Relaxed structures: MoAs2

In MoAs2, a fraction x of the As atoms was replaced by P. Every composition used one cell of 12 atoms with 8 of these sites, and the atoms and the lattice relaxed.

MoAs2 (P-6m2), relaxed in TM (VASP):
{"group": "P-6m2", "cell": {"a": 3.406, "c": 5.527}, "sites": [["As", "2i", "2/3", "1/3", 0.2812], ["Mo", "1a", 0, 0, 0]]}

MoAs2 (P-6m2), relaxed in HSE12s (our DFT code):
{"group": "P-6m2", "cell": {"a": 3.433, "c": 5.421}, "sites": [["As", "2h", "1/3", "2/3", 0.2788], ["Mo", "1a", 0, 0, 0]]}

Mo4As7P (P3m1), relaxed in PBEsol (our DFT code):
{"group": "P3m1", "cell": {"a": 6.784, "c": 5.461}, "sites": [["As", "1b", "1/3", "2/3", 0.299], ["As", "3d", 0.3321, 0.1661, 0.7176], ["As", "3d", 0.3332, 0.1666, 0.2767], ["Mo", "1c", "2/3", "1/3", 0.9968], ["Mo", "3d", 0.1712, 0.3424, 0.9975], ["P", "1b", "1/3", "2/3", 0.7292]]}

MoAsP (Pmn21), relaxed in r2SCAN (our DFT code):
{"group": "Pmn2_1", "cell": {"a": 3.413, "b": 5.262, "c": 5.903}, "sites": [["As", "2a", 0, 0.2986, 0.3324], ["Mo", "2a", 0, 0.999, 0.9999], ["P", "2a", 0, 0.7356, 0.3343]]}

MoAsP (Pmn21), relaxed in PBEsol (our DFT code):
{"group": "Pmn2_1", "cell": {"a": 3.352, "b": 5.307, "c": 5.794}, "sites": [["As", "2a", 0, 0.3003, 0.3324], ["Mo", "2a", 0, 0.9992, 0.9999], ["P", "2a", 0, 0.7337, 0.3344]]}

MoAsP (Pmn21), relaxed in TM (VASP):
{"group": "Pmn2_1", "cell": {"a": 3.349, "b": 5.327, "c": 5.791}, "sites": [["As", "2a", 0, 0.3014, 0.3324], ["Mo", "2a", 0, 0.9991, 0.9999], ["P", "2a", 0, 0.7319, 0.3343]]}

MoAsP (Pmn21), relaxed in HSE12s (our DFT code):
{"group": "Pmn2_1", "cell": {"a": 3.368, "b": 5.24, "c": 5.823}, "sites": [["As", "2a", 0, 0.299, 0.3324], ["Mo", "2a", 0, 0.9991, 0.9999], ["P", "2a", 0, 0.7345, 0.3343]]}

Mo4AsP7 (P3m1), relaxed in PBEsol (our DFT code):
{"group": "P3m1", "cell": {"a": 6.617, "c": 5.149}, "sites": [["As", "1b", "1/3", "2/3", 0.296], ["Mo", "1c", "2/3", "1/3", 0.9967], ["Mo", "3d", 0.163, 0.326, 0.9976], ["P", "1b", "1/3", "2/3", 0.7322], ["P", "3d", 0.3331, 0.1666, 0.7092], ["P", "3d", 0.3341, 0.167, 0.2849]]}

MoP2 (P-6m2), relaxed in r2SCAN (our DFT code):
{"group": "P-6m2", "cell": {"a": 3.349, "c": 5.069}, "sites": [["Mo", "1a", 0, 0, 0], ["P", "2h", "1/3", "2/3", 0.2856]]}

MoP2 (P-6m2), relaxed in PBEsol (our DFT code):
{"group": "P-6m2", "cell": {"a": 3.293, "c": 5.1}, "sites": [["Mo", "1a", 0, 0, 0], ["P", "2i", "2/3", "1/3", 0.2874]]}

MoP2 (P-6m2), relaxed in TM (VASP):
{"group": "P-6m2", "cell": {"a": 3.293, "c": 5.116}, "sites": [["Mo", "1a", 0, 0, 0], ["P", "2h", "1/3", "2/3", 0.2891]]}

MoP2 (P-6m2), relaxed in HSE12s (our DFT code):
{"group": "P-6m2", "cell": {"a": 3.305, "c": 5.052}, "sites": [["Mo", "1a", 0, 0, 0], ["P", "2h", "1/3", "2/3", 0.286]]}
